Relaxed structures from a DFT study of interstitial P in MoSi2 (P6222)

They can include metastable forms and reference structures, such as a clean host or a free molecule. Learned potentials proposed many of the starting structures, and made any amorphous part.

A periodic cell (Mo54PSi108, charge -2, atomic moments summing to 0.8 μB), relaxed in r2SCAN:
163
Lattice="0 0 13.1544 13.7519 0 0 6.876 11.9095 0" pbc="T T T"
Si 4.592 1.29 0.02
Si 9.168 1.302 0.005
Si 13.734 1.296 0.016
Si 6.883 2.649 0.005
Si 11.457 2.66 0.011
Mo 9.196 3.951 0.02
Si 11.45 5.255 0.024
Si 9.18 6.652 0.018
Si 13.692 6.654 0.039
Mo 11.453 7.947 0.009
Si 9.174 9.241 0.012
Si 13.746 9.254 0.005
Si 18.37 9.275 0.027
Si 6.889 10.604 0.017
Si 11.461 10.607 0.004
Si 16.04 10.624 0.02
Mo 9.167 11.906 0.011
Si 2.253 2.59 0.056
Mo 4.615 3.916 0.099
Mo 13.727 3.914 0.073
Si 6.947 5.221 0.09
Si 4.647 6.637 0.111
Mo 6.911 8.005 0.08
Mo 16.025 7.986 0.104
Si 15.95 5.354 0.161
Si 3.463 0.63 2.204
Si 12.623 0.645 2.205
Si 8.037 0.652 2.202
Mo 1.132 1.959 2.217
Mo 5.756 1.962 2.213
Mo 10.314 1.976 2.199
Si 3.4 3.293 2.201
Si 8.023 3.302 2.206
Si 12.561 3.305 2.211
Si 5.782 4.603 2.228
Si 10.334 4.617 2.214
Si 14.893 4.58 2.233
Mo 8.054 5.948 2.208
Mo 3.441 5.958 2.218
Mo 12.582 5.962 2.204
Si 5.733 7.323 2.222
Si 10.303 7.29 2.206
Si 14.837 7.307 2.224
Si 8.07 8.605 2.214
Si 12.607 8.604 2.204
Si 17.235 8.621 2.21
Mo 10.321 9.93 2.196
Mo 14.877 9.947 2.208
Mo 19.491 9.952 2.212
Si 7.999 11.261 2.205
Si 12.594 11.258 2.201
Si 17.171 11.277 2.202
Si 3.433 4.59 4.334
Mo 14.859 5.945 4.348
Mo 5.766 5.966 4.348
Si 17.195 7.322 4.339
Si 1.127 0.639 4.391
Si 5.706 0.638 4.394
Si 10.292 0.653 4.394
Mo 3.421 1.955 4.354
Mo 8.037 1.981 4.402
Mo 12.591 1.977 4.39
Si 5.783 3.295 4.377
Si 10.328 3.313 4.401
Si 14.903 3.288 4.39
Si 8.018 4.619 4.398
Si 12.568 4.614 4.386
Mo 10.315 5.956 4.4
Si 8.061 7.299 4.387
Si 12.612 7.291 4.4
Si 5.721 8.621 4.385
Si 10.3 8.597 4.397
Si 14.845 8.615 4.373
Mo 8.035 9.935 4.387
Mo 12.591 9.932 4.399
Mo 17.203 9.959 4.358
Si 10.333 11.257 4.394
Si 14.919 11.273 4.394
Si 19.497 11.269 4.391
Si 15.963 5.14 6.375
Si 4.658 6.755 6.384
Mo 4.594 3.898 6.459
Mo 16.028 8.013 6.458
Mo 6.873 0.005 6.593
Mo 11.457 0.004 6.585
Si 4.591 1.321 6.565
Si 9.164 1.302 6.591
Si 13.74 1.294 6.575
Si 2.29 2.62 6.57
Si 6.865 2.671 6.585
Si 11.447 2.665 6.586
Mo 13.718 3.94 6.556
Mo 9.168 3.971 6.589
Si 6.865 5.256 6.569
Si 11.459 5.272 6.582
Si 9.169 6.644 6.584
Si 13.775 6.662 6.585
Mo 11.459 7.943 6.586
Mo 6.906 7.972 6.551
Si 9.178 9.246 6.584
Si 13.759 9.245 6.578
Si 18.334 9.284 6.574
Si 6.88 10.611 6.576
Si 11.463 10.613 6.59
Si 16.037 10.6 6.563
Mo 9.168 11.908 6.584
Mo 17.174 5.972 8.185
Si 3.415 3.368 8.715
Si 5.675 4.71 8.742
Si 14.932 4.67 8.714
Si 5.691 7.256 8.719
Si 17.202 8.533 8.723
Si 12.62 0.643 8.771
Si 3.463 0.659 8.761
Si 8.041 0.652 8.778
Mo 5.722 2.023 8.788
Mo 10.312 1.982 8.779
Mo 14.875 1.97 8.757
Si 7.976 3.347 8.781
Si 12.589 3.331 8.774
Si 10.338 4.62 8.769
Mo 8.01 5.966 8.751
Mo 12.614 5.951 8.753
Si 14.98 7.224 8.768
Si 10.291 7.297 8.768
Si 8.033 8.588 8.774
Si 12.655 8.576 8.77
Mo 5.741 9.936 8.77
Mo 10.318 9.928 8.773
Mo 14.905 9.917 8.781
Si 17.166 11.245 8.759
Si 8.004 11.258 8.771
Si 12.584 11.27 8.778
P 3.842 5.74 10.314
Si 14.744 3.297 10.9
Si 14.857 8.534 10.95
Si 1.126 0.644 10.964
Si 5.706 0.663 10.959
Si 10.278 0.657 10.964
Mo 3.419 1.941 10.961
Mo 8.02 1.984 10.964
Mo 12.587 1.974 10.962
Si 10.332 3.32 10.963
Si 5.75 3.397 10.972
Si 8.041 4.627 10.987
Si 12.575 4.654 10.997
Mo 10.32 5.957 10.963
Si 8.082 7.306 10.989
Si 12.615 7.281 10.969
Si 5.781 8.585 10.953
Si 10.31 8.596 10.963
Mo 8.037 9.93 10.965
Mo 12.605 9.929 10.964
Mo 17.196 9.93 10.959
Si 10.339 11.247 10.964
Si 14.911 11.253 10.958
Si 19.509 11.254 10.965
Mo 14.771 5.94 11.11
Mo 5.957 5.994 11.177
Si 17.256 7.539 11.277
Si 3.02 4.254 11.446
Mo 6.877 0 13.151
Mo 18.332 11.906 13.152

A periodic cell (Mo24PSi48, charge -1), relaxed in r2SCAN:
73
Lattice="0 -7.9397 -6.5772 0 -7.9397 6.5772 -9.1679 0 -6.5772" pbc="T T T"
Si -8.024 -8.58 -10.96
Si -5.553 -8.583 -8.878
Si -8.031 -4.595 -8.856
Mo -8.081 -9.94 -8.837
Si -8.06 -7.301 -8.827
Mo -5.651 -5.919 -8.849
Mo -6.826 -8.202 -6.909
Si -6.757 -4.968 -6.868
Si -9.153 -14.563 -6.554
Si -6.85 -10.63 -6.627
Si -9.157 -9.233 -6.575
Si -4.546 -9.238 -6.615
Mo -2.243 -7.955 -6.567
Si -4.535 -6.688 -6.647
Si -9.083 -6.636 -6.566
Mo -9.105 -3.984 -6.573
Si -9.157 -1.282 -6.574
Si -6.863 -13.186 -6.541
Mo -9.152 -11.882 -6.535
Mo -4.556 -11.866 -6.548
Si -6.847 -2.585 -6.524
P -6.731 -6.549 -5.473
Si -5.674 -15.202 -4.413
Mo -7.996 -13.871 -4.391
Si -5.726 -12.507 -4.389
Si -7.977 -11.195 -4.396
Si -3.397 -11.241 -4.372
Mo -5.723 -9.851 -4.381
Mo -1.144 -9.907 -4.405
Si -3.371 -8.62 -4.428
Si -7.995 -8.518 -4.38
Si -1.108 -7.276 -4.386
Mo -3.369 -5.932 -4.388
Si -1.134 -4.595 -4.368
Si -7.996 -3.314 -4.359
Si -3.367 -3.297 -4.38
Mo -5.682 -1.935 -4.383
Si -5.756 -4.551 -4.292
Si -5.377 -7.322 -4.064
Mo -8.238 -5.8 -4.057
Si -3.387 -15.198 -2.192
Si -3.392 -12.548 -2.175
Si -5.712 -11.221 -2.21
Si -1.153 -11.233 -2.179
Mo -7.995 -9.91 -2.168
Mo -3.433 -9.892 -2.188
Si -1.11 -8.583 -2.184
Si -3.412 -7.265 -2.176
Mo -1.126 -5.944 -2.201
Si -3.378 -4.598 -2.176
Si -5.715 -3.266 -2.177
Si -1.136 -3.302 -2.173
Mo -3.36 -1.986 -2.218
Mo -1.215 -13.889 -2.09
Si -5.712 -8.622 -2.086
Si -8.065 -7.277 -2.117
Mo -5.675 -5.897 -2.102
Si -7.979 -4.492 -2.077
Si -2.291 -13.167 0.025
Mo -4.55 -11.845 0.034
Si -2.26 -10.575 0.001
Si -4.535 -9.215 0.029
Mo -6.848 -7.914 0.033
Mo -2.261 -7.919 0.01
Si -4.524 -6.62 0.005
Si -2.248 -5.252 0.009
Si -2.261 -2.656 0.002
Mo -1.105 -9.905 2.198
Si -3.408 -8.563 2.202
Si -1.13 -7.252 2.206
Mo -3.402 -5.933 2.166
Si -1.19 -4.581 2.254
Si -1.091 -8.58 4.383

A periodic cell (Mo54PSi108, charge -1), relaxed in r2SCAN:
163
Lattice="0 0 13.1544 13.7519 0 0 6.876 11.9095 0" pbc="T T T"
Mo 6.873 0.015 0.01
Si 9.152 1.309 0.003
Si 2.306 2.668 0.011
Si 6.874 2.675 0.005
Si 11.435 2.669 0.004
Mo 9.143 3.956 0.026
Mo 13.74 3.969 0.018
Si 6.87 5.269 0.006
Si 11.426 5.271 0.021
Si 16.058 5.27 0.001
Si 4.586 6.654 0.003
Si 9.13 6.658 0.033
Si 13.742 6.661 0.042
Mo 6.862 7.952 0.008
Mo 11.442 7.969 0.034
Mo 16.042 7.969 0.024
Si 18.33 9.249 0.001
Si 9.151 9.257 0.008
Si 13.747 9.272 0.015
Si 11.446 10.628 0.017
Si 16.041 10.617 0.008
Si 3.466 0.634 2.181
Si 12.619 0.615 2.166
Si 8.043 0.652 2.193
Mo 1.161 1.96 2.165
Mo 5.738 1.981 2.189
Mo 10.284 1.976 2.169
Si 3.441 3.307 2.181
Si 7.999 3.308 2.194
Si 12.567 3.295 2.176
Si 5.753 4.619 2.189
Si 10.318 4.604 2.193
Si 14.928 4.607 2.155
Mo 3.46 5.945 2.174
Mo 8.014 5.955 2.202
Mo 12.596 5.952 2.179
Si 5.712 7.286 2.195
Si 10.278 7.291 2.204
Si 14.882 7.308 2.196
Si 8.035 8.587 2.201
Si 12.628 8.608 2.186
Si 17.221 8.591 2.194
Mo 5.73 9.912 2.189
Mo 10.311 9.926 2.204
Mo 14.894 9.936 2.201
Si 8.004 11.242 2.19
Si 12.591 11.261 2.201
Si 17.163 11.261 2.191
Mo 12.541 1.898 4.285
Si 15.028 3.272 4.259
Si 12.547 4.572 4.316
Mo 14.949 5.95 4.304
Si 12.565 7.285 4.302
Si 1.119 0.628 4.363
Si 5.722 0.643 4.382
Si 10.303 0.643 4.368
Mo 3.477 1.956 4.355
Mo 8.025 1.98 4.39
Si 5.773 3.307 4.375
Si 10.321 3.296 4.378
Si 3.469 4.609 4.356
Si 8.008 4.611 4.384
Mo 10.309 5.946 4.376
Mo 5.742 5.957 4.386
Si 8.049 7.282 4.392
Si 17.222 7.285 4.375
Si 5.719 8.589 4.384
Si 10.29 8.587 4.406
Si 14.899 8.607 4.382
Mo 8.032 9.911 4.391
Mo 12.614 9.915 4.393
Mo 17.19 9.92 4.381
Si 10.342 11.253 4.382
Si 14.926 11.266 4.39
Si 19.495 11.251 4.367
Mo 13.764 3.674 6.241
Si 13.851 6.93 6.285
Si 13.742 1.239 6.513
Si 2.304 2.641 6.532
Si 16.078 5.2 6.491
Mo 6.881 0.015 6.582
Si 4.594 1.302 6.568
Si 9.178 1.3 6.576
Si 11.457 2.635 6.561
Si 6.894 2.673 6.577
Mo 4.629 3.955 6.555
Mo 9.169 3.974 6.579
Si 6.89 5.27 6.575
Si 11.498 5.253 6.585
Si 4.601 6.648 6.574
Si 9.186 6.633 6.592
Mo 6.882 7.938 6.574
Mo 11.49 7.921 6.581
Mo 16.067 7.977 6.594
Si 9.171 9.229 6.594
Si 18.345 9.245 6.577
Si 13.748 9.319 6.634
Si 6.875 10.593 6.57
Si 11.46 10.615 6.579
Si 16.053 10.615 6.586
Mo 9.171 11.903 6.578
Mo 18.336 11.895 6.582
P 13.846 5.345 7.677
Si 3.482 3.28 8.716
Si 3.46 0.651 8.772
Si 8.052 0.668 8.775
Si 12.627 0.672 8.761
Mo 5.743 1.988 8.771
Mo 10.316 1.988 8.774
Mo 14.895 2.023 8.771
Si 8.005 3.334 8.777
Si 12.589 3.366 8.763
Si 5.758 4.629 8.765
Si 10.302 4.639 8.79
Mo 3.481 5.96 8.756
Mo 8.009 5.967 8.771
Si 5.717 7.3 8.774
Si 10.235 7.317 8.839
Si 8.025 8.601 8.782
Si 12.606 8.62 8.819
Si 17.224 8.604 8.777
Mo 10.308 9.935 8.772
Mo 19.484 9.936 8.778
Mo 14.907 9.977 8.796
Si 7.993 11.273 8.757
Si 12.59 11.272 8.784
Si 17.174 11.277 8.777
Si 14.835 7.362 8.861
Si 15.221 4.563 9.072
Mo 12.357 6.12 9.104
Si 1.119 0.653 10.946
Si 5.705 0.668 10.971
Si 10.286 0.663 10.968
Mo 3.429 2 10.957
Mo 8.013 1.996 10.961
Mo 12.591 1.991 10.976
Si 5.754 3.329 10.962
Si 10.304 3.325 10.973
Si 3.44 4.634 10.97
Si 7.995 4.636 10.983
Si 12.523 4.615 11.033
Mo 5.721 5.963 10.97
Mo 14.913 6.005 11.047
Si 8.027 7.293 10.985
Si 17.207 7.307 10.976
Si 5.709 8.603 10.967
Si 10.267 8.6 10.989
Si 14.889 8.644 10.996
Mo 8.01 9.945 10.959
Mo 17.193 9.938 10.964
Mo 12.594 9.976 10.995
Si 10.328 11.274 10.971
Si 14.915 11.291 10.977
Si 19.495 11.275 10.961
Si 14.878 3.272 11.051
Mo 10.2 5.943 11.069
Si 12.631 7.412 11.091
Mo 2.286 0.002 13.15
Si 13.741 1.292 13.148
Mo 11.454 -0.001 13.151
Si 4.583 1.309 13.151
Mo 4.588 3.966 13.151
Si 6.867 10.61 13.151

A periodic cell (Mo54PSi108, charge -1), relaxed in r2SCAN:
163
Lattice="0 0 13.1544 13.7519 0 0 6.876 11.9095 0" pbc="T T T"
Mo 11.44 0.005 0.003
Si 9.166 1.303 0.005
Si 11.473 2.666 0.01
Mo 4.572 3.948 0.019
Mo 9.168 3.971 0.014
Si 16.041 5.227 0.01
Si 6.876 5.27 0.013
Si 11.46 5.264 0.006
Si 4.585 6.639 0.013
Si 13.753 6.644 0.006
Si 9.173 6.682 0.01
Mo 16.045 7.937 0.014
Mo 6.888 7.961 0.019
Si 13.741 9.242 0.01
Si 16.047 10.605 0.005
Mo 13.772 11.904 0.003
P 9.168 11.898 1.555
Si 8.052 0.649 2.199
Si 12.543 0.747 2.162
Mo 5.766 1.991 2.192
Mo 10.307 1.991 2.203
Si 3.376 3.267 2.195
Si 8.013 3.342 2.199
Si 12.596 3.332 2.227
Si 5.744 4.619 2.193
Si 10.336 4.628 2.198
Si 14.905 4.61 2.214
Mo 3.44 5.939 2.199
Mo 8.025 5.968 2.199
Mo 12.608 5.953 2.195
Si 5.72 7.289 2.193
Si 10.31 7.297 2.214
Si 14.879 7.279 2.198
Si 8.088 8.641 2.195
Si 12.619 8.576 2.226
Si 17.201 8.566 2.199
Mo 14.908 9.916 2.202
Mo 19.448 9.916 2.192
Si 12.67 11.163 2.163
Si 17.163 11.258 2.199
Mo 14.825 2.033 2.389
Mo 10.393 9.873 2.391
Si 3.895 0.606 2.663
Si 7.56 11.307 2.668
Si 5.79 0.649 4.443
Si 10.285 0.663 4.407
Mo 8.02 1.985 4.389
Si 5.762 3.336 4.414
Si 10.331 3.326 4.399
Si 14.911 3.375 4.442
Si 3.428 4.631 4.396
Si 8.004 4.625 4.393
Si 12.572 4.623 4.405
Mo 10.313 5.941 4.394
Mo 5.73 5.954 4.382
Mo 14.901 5.965 4.395
Si 8.033 7.277 4.396
Si 12.642 7.285 4.405
Si 17.208 7.282 4.392
Si 10.302 8.532 4.442
Si 5.699 8.571 4.414
Si 14.882 8.582 4.399
Mo 17.193 9.923 4.39
Si 14.928 11.245 4.407
Si 19.423 11.258 4.445
Mo 3.468 2.038 4.508
Mo 12.55 1.979 4.457
Mo 7.992 9.868 4.508
Mo 12.663 9.929 4.456
Si 1.129 0.736 4.56
Si 10.334 11.172 4.559
Mo 2.293 -0.001 6.621
Mo 11.43 -0.001 6.605
Si 4.624 1.296 6.605
Si 9.166 1.3 6.594
Si 13.702 1.306 6.626
Si 2.286 2.714 6.622
Si 6.895 2.684 6.593
Si 11.435 2.687 6.601
Mo 4.594 4.004 6.604
Mo 9.164 3.972 6.582
Mo 13.745 3.994 6.59
Si 6.876 5.279 6.592
Si 11.457 5.275 6.596
Si 16.047 5.293 6.594
Si 4.586 6.63 6.591
Si 9.166 6.614 6.594
Si 13.756 6.632 6.596
Mo 6.867 7.905 6.604
Mo 11.469 7.914 6.59
Mo 16.049 7.936 6.582
Si 9.175 9.194 6.622
Si 13.778 9.221 6.6
Si 18.319 9.224 6.594
Si 6.838 10.612 6.604
Si 11.512 10.602 6.626
Si 16.047 10.607 6.594
Mo 13.783 11.908 6.604
Si 3.482 0.681 8.729
Mo 5.774 1.986 8.746
Mo 14.867 2.014 8.737
Mo 10.349 9.894 8.738
Mo 19.442 9.921 8.746
Si 7.982 11.227 8.729
Si 12.588 0.644 8.782
Si 8.053 0.657 8.78
Mo 10.301 1.994 8.779
Si 8.01 3.322 8.783
Si 12.571 3.334 8.776
Si 3.426 3.361 8.765
Si 5.766 4.623 8.784
Si 10.327 4.623 8.788
Si 14.91 4.633 8.789
Mo 8.03 5.938 8.793
Mo 12.607 5.954 8.789
Mo 17.186 5.97 8.791
Si 5.697 7.284 8.784
Si 10.305 7.275 8.789
Si 14.887 7.284 8.788
Si 8.038 8.546 8.765
Si 12.643 8.574 8.775
Si 17.205 8.585 8.783
Mo 14.915 9.914 8.778
Si 12.627 11.263 8.782
Si 17.162 11.25 8.78
Si 0.966 0.655 10.76
Mo 3.499 2.037 10.844
Mo 7.961 9.873 10.844
Si 10.494 11.253 10.761
Mo 12.557 1.998 10.943
Mo 12.655 9.91 10.944
Si 5.755 0.676 10.962
Si 10.286 0.654 10.966
Mo 8.026 1.987 10.974
Si 5.737 3.319 10.952
Si 10.324 3.329 10.975
Si 14.946 3.312 10.967
Si 3.425 4.614 10.971
Si 8.001 4.622 10.982
Si 12.586 4.619 10.976
Mo 5.73 5.954 10.981
Mo 10.316 5.957 10.981
Mo 14.896 5.951 10.982
Si 8.035 7.295 10.972
Si 12.627 7.289 10.976
Si 17.211 7.285 10.982
Si 5.724 8.589 10.952
Si 10.267 8.596 10.967
Si 14.889 8.58 10.975
Mo 17.187 9.921 10.974
Si 19.457 11.232 10.962
Si 14.926 11.254 10.966
Mo 2.292 0.001 12.557
Si 4.539 1.276 13.108
Si 13.799 1.3 13.098
Si 2.276 2.546 13.141
Si 6.868 2.67 13.146
Si 18.345 9.239 13.146
Si 9.186 9.364 13.142
Si 6.922 10.633 13.108
Si 11.414 10.609 13.098
Mo 13.758 3.943 13.151
Mo 11.456 7.966 13.151

A periodic cell (Mo24PSi48, charge -1), relaxed in r2SCAN:
73
Lattice="0 -7.9397 -6.5772 0 -7.9397 6.5772 -9.1679 0 -6.5772" pbc="T T T"
Si -8.045 -8.574 -10.969
Mo -8.142 -5.922 -10.577
Mo -8.051 -9.936 -8.768
Si -5.731 -8.589 -8.758
Si -8.12 -7.341 -8.667
Mo -5.704 -5.963 -8.714
Si -7.972 -4.546 -8.641
Si -6.811 -12.711 -7.013
Mo -4.594 -11.887 -6.569
Si -4.598 -9.255 -6.59
Mo -6.899 -7.943 -6.557
Mo -2.291 -7.947 -6.584
Si -4.571 -6.666 -6.587
Si -6.887 -5.306 -6.552
Mo -4.605 -3.981 -6.554
Si -6.878 -2.787 -6.595
Si -9.147 -1.322 -6.566
Si -6.937 -10.465 -6.522
P -7.44 -14.375 -6.019
Si -5.796 -15.255 -4.373
Si -5.807 -12.592 -4.36
Si -8.018 -11.29 -4.352
Si -3.434 -11.278 -4.406
Mo -1.176 -9.958 -4.4
Mo -5.729 -9.924 -4.393
Si -8.081 -8.6 -4.378
Si -3.453 -8.603 -4.398
Si -5.716 -7.301 -4.425
Mo -8.049 -5.972 -4.404
Mo -3.45 -5.966 -4.424
Si -5.776 -4.607 -4.383
Si -8.032 -3.295 -4.408
Si -3.443 -3.321 -4.38
Mo -5.763 -1.98 -4.359
Si -1.161 -7.298 -4.35
Si -1.222 -4.623 -4.344
Mo -8.085 -9.969 -2.257
Si -5.589 -8.615 -2.318
Mo -5.692 -5.974 -2.286
Si -8.138 -4.618 -2.323
Si -3.497 -15.243 -2.217
Mo -1.184 -13.902 -2.239
Si -3.458 -12.595 -2.22
Si -5.751 -11.262 -2.21
Si -1.209 -11.257 -2.211
Mo -3.408 -9.961 -2.238
Si -1.15 -8.616 -2.203
Si -8.045 -7.344 -2.208
Si -3.447 -7.287 -2.206
Si -3.445 -4.634 -2.201
Si -5.749 -3.28 -2.236
Si -1.177 -3.325 -2.195
Mo -3.466 -1.99 -2.193
Mo -1.247 -5.967 -2.138
Mo -6.684 -8.322 -0.233
Si -0.288 -14.431 -0.033
Si -2.366 -13.151 -0.009
Mo -0.062 -11.854 0.019
Si -2.304 -10.611 -0.005
Si -4.522 -9.34 -0.03
Si -0.064 -9.237 0.004
Mo -2.309 -7.976 0.001
Si -4.635 -6.738 -0.041
Si -0.046 -6.642 0.019
Si -2.356 -5.275 -0.002
Mo -0.027 -3.982 0.027
Si -2.285 -2.675 -0.022
Mo -3.503 -5.989 2.147
Mo -1.2 -9.925 2.185
Si -3.494 -8.61 2.174
Si -1.175 -7.32 2.183
Si -1.211 -4.632 2.173
Si -1.127 -8.615 4.388

A periodic cell (Mo24PSi48, charge -2, atomic moments summing to 0.8 μB), relaxed in r2SCAN:
73
Lattice="0 -7.9397 -6.5772 0 -7.9397 6.5772 -9.1679 0 -6.5772" pbc="T T T"
Si -8.046 -8.588 -10.947
Mo -5.808 -5.996 -8.901
Si -8.048 -7.297 -8.779
Si -8.045 -4.666 -8.767
Mo -8.08 -9.943 -8.713
Si -5.727 -8.536 -8.72
Si -6.918 -13.211 -6.571
Mo -6.876 -7.919 -6.57
Mo -2.308 -7.879 -6.585
Si -9.156 -6.662 -6.592
Si -4.569 -6.503 -6.605
Si -6.828 -5.248 -6.626
Mo -9.166 -3.968 -6.565
Si -6.83 -2.684 -6.646
Si -9.164 -1.301 -6.589
Mo -4.591 -11.916 -6.526
Si -6.913 -10.614 -6.548
Si -4.604 -9.166 -6.542
P -4.576 -3.867 -5.029
Si -5.742 -15.286 -4.393
Mo -8.056 -13.915 -4.444
Si -5.768 -12.599 -4.44
Si -8.031 -11.27 -4.398
Si -3.417 -11.239 -4.44
Mo -5.765 -9.903 -4.425
Mo -1.131 -9.922 -4.446
Si -8.035 -8.572 -4.399
Si -3.443 -8.548 -4.395
Si -1.157 -7.311 -4.369
Si -5.688 -7.238 -4.391
Mo -8.04 -5.973 -4.427
Si -1.102 -4.735 -4.439
Si -8.063 -3.246 -4.421
Mo -3.389 -6.005 -4.218
Mo -5.822 -1.933 -4.203
Si -6.136 -4.626 -3.951
Si -2.956 -3.396 -3.891
Si -3.257 -12.579 -2.411
Si -5.927 -11.266 -2.404
Mo -3.38 -9.9 -2.322
Si -3.504 -15.224 -2.203
Mo -1.1 -13.907 -2.24
Si -1.141 -11.234 -2.194
Mo -8.088 -9.933 -2.235
Si -5.684 -8.615 -2.201
Si -1.141 -8.605 -2.199
Si -3.458 -7.356 -2.155
Si -8.046 -7.315 -2.189
Si -8.058 -4.636 -2.161
Mo -5.761 -6.012 -2.069
Mo -1.116 -5.958 -2.136
Si -1.114 -3.318 -2.143
Mo -3.429 -1.938 -2.064
Si -3.455 -4.731 -2.021
Si -5.751 -3.249 -2.038
Mo -4.586 -11.926 -0.61
Si -2.352 -13.222 -0.075
Si -2.347 -10.652 -0.051
Si -0.021 -14.6 -0.013
Mo -0.014 -11.938 0.004
Si -4.62 -9.394 -0.023
Si -0.028 -9.238 -0.014
Mo -6.877 -8.021 -0.01
Mo -2.31 -7.98 0.006
Si -4.583 -6.739 0.033
Si -2.267 -5.287 0.032
Si -2.268 -2.689 0.006
Mo -1.125 -9.918 2.149
Mo -3.421 -6 2.149
Si -3.496 -8.677 2.194
Si -1.146 -7.331 2.175
Si -1.152 -4.627 2.184
Si -1.145 -8.586 4.387

A periodic cell (Mo24PSi48, charge -1), relaxed in HSE06:
73
Lattice="0 -7.9397 -6.5772 0 -7.9397 6.5772 -9.1679 0 -6.5772" pbc="T T T"
Si -8.024 -8.581 -10.96
Si -5.558 -8.582 -8.876
Mo -5.646 -5.915 -8.85
Si -8.03 -4.597 -8.856
Mo -8.084 -9.947 -8.836
Si -8.055 -7.302 -8.827
Mo -6.825 -8.204 -6.916
Si -6.753 -4.971 -6.869
Si -9.154 -14.562 -6.555
Mo -4.553 -11.861 -6.552
Si -6.849 -10.622 -6.627
Si -9.152 -9.233 -6.572
Si -4.549 -9.239 -6.61
Mo -2.244 -7.962 -6.567
Si -4.535 -6.693 -6.65
Si -9.085 -6.632 -6.571
Mo -9.102 -3.982 -6.578
Si -9.156 -1.282 -6.571
Si -6.861 -13.188 -6.541
Mo -9.147 -11.881 -6.54
Si -6.847 -2.585 -6.52
P -6.746 -6.552 -5.472
Si -5.676 -15.2 -4.413
Mo -7.999 -13.866 -4.392
Si -5.724 -12.506 -4.391
Si -7.977 -11.193 -4.397
Si -3.397 -11.242 -4.373
Mo -1.15 -9.905 -4.407
Mo -5.723 -9.846 -4.377
Si -3.372 -8.62 -4.428
Si -7.992 -8.52 -4.374
Si -1.11 -7.274 -4.387
Mo -3.371 -5.935 -4.388
Si -1.135 -4.595 -4.371
Si -8 -3.315 -4.361
Si -3.369 -3.298 -4.38
Mo -5.681 -1.933 -4.378
Si -5.762 -4.551 -4.291
Si -5.381 -7.316 -4.067
Mo -8.245 -5.802 -4.047
Si -3.383 -15.197 -2.192
Si -3.394 -12.547 -2.176
Si -5.71 -11.216 -2.211
Si -1.15 -11.234 -2.182
Mo -7.996 -9.914 -2.162
Mo -3.428 -9.889 -2.188
Si -1.107 -8.583 -2.184
Si -3.407 -7.265 -2.173
Mo -1.128 -5.943 -2.205
Si -3.379 -4.598 -2.177
Si -5.717 -3.266 -2.177
Si -1.136 -3.302 -2.174
Mo -3.362 -1.985 -2.217
Mo -1.222 -13.89 -2.089
Si -5.713 -8.617 -2.087
Si -8.063 -7.275 -2.117
Mo -5.667 -5.895 -2.099
Si -7.981 -4.497 -2.08
Si -2.292 -13.168 0.026
Mo -4.551 -11.841 0.034
Si -2.258 -10.577 0.002
Si -4.535 -9.217 0.03
Mo -6.848 -7.916 0.031
Mo -2.258 -7.924 0.009
Si -4.522 -6.62 0.007
Si -2.245 -5.254 0.009
Si -2.26 -2.656 0.003
Mo -1.107 -9.903 2.201
Si -3.407 -8.565 2.2
Si -1.129 -7.251 2.203
Mo -3.397 -5.936 2.166
Si -1.185 -4.584 2.254
Si -1.091 -8.58 4.384

A periodic cell (Mo24PSi48, charge -2, net moment 1 μB), relaxed in HSE06:
73
Lattice="0 -7.9397 -6.5772 0 -7.9397 6.5772 -9.1679 0 -6.5772" pbc="T T T"
Si -8.097 -8.594 -10.929
Mo -8.033 -9.94 -8.778
Si -5.721 -8.659 -8.761
Mo -5.766 -5.995 -8.806
Si -8.025 -7.304 -8.741
Si -7.987 -4.636 -8.724
Si -4.643 -6.788 -6.777
Mo -2.287 -8.044 -6.705
Si -6.882 -10.616 -6.577
Mo -6.864 -8.01 -6.581
Si -6.841 -5.25 -6.551
Si -6.959 -13.207 -6.525
Si -4.592 -9.296 -6.546
Si -9.084 -6.711 -6.482
Mo -9.142 -3.914 -6.477
Si -6.876 -2.675 -6.548
Mo -4.608 -11.899 -6.446
Mo -3.441 -5.965 -4.97
Mo -8.082 -13.899 -4.406
Si -8.052 -11.277 -4.375
Si -3.4 -11.238 -4.372
Mo -5.769 -9.946 -4.374
Si -8.01 -8.612 -4.371
Si -3.447 -8.542 -4.415
Si -5.679 -7.255 -4.419
Si -1.216 -7.215 -4.398
Mo -7.974 -5.986 -4.396
Si -5.63 -4.723 -4.357
Si -1.188 -4.682 -4.42
Si -3.432 -3.423 -4.405
Si -7.951 -3.343 -4.353
Si -5.737 -15.308 -4.338
Si -5.805 -12.564 -4.341
Mo -1.169 -9.874 -4.344
Mo -5.718 -2.04 -4.337
P -3.041 -6.177 -2.84
Si -3.448 -15.279 -2.242
Mo -1.109 -13.896 -2.23
Si -3.438 -12.556 -2.235
Si -5.783 -11.258 -2.193
Si -1.168 -11.224 -2.195
Mo -8.033 -9.952 -2.184
Mo -3.444 -9.947 -2.221
Si -5.875 -8.629 -2.238
Si -1.146 -8.52 -2.171
Si -8.011 -4.651 -2.178
Si -5.774 -3.407 -2.185
Si -1.119 -3.359 -2.189
Mo -3.454 -2.044 -2.221
Si -8.046 -7.275 -2.146
Mo -5.87 -5.996 -2.004
Mo -0.926 -5.935 -1.951
Si -3.394 -4.402 -1.848
Si -3.851 -7.658 -1.693
Si -2.231 -13.117 -0.197
Mo -4.593 -11.855 -0.108
Si -0.031 -14.636 0.006
Mo -0.003 -11.887 -0.023
Si -2.287 -10.594 0.027
Si -0.007 -9.281 0
Si -2.248 -2.64 0.021
Si -0.01 -1.332 0.031
Si -4.64 -9.345 0.051
Mo -6.9 -8.022 0.095
Mo -2.261 -8.003 0.116
Si -2.236 -5.302 0.125
Si -4.67 -6.571 0.181
Mo -1.12 -9.949 2.216
Si -3.467 -8.66 2.198
Si -1.095 -7.318 2.233
Mo -3.433 -5.974 2.232
Si -1.145 -4.584 2.229
Si -1.085 -8.635 4.38
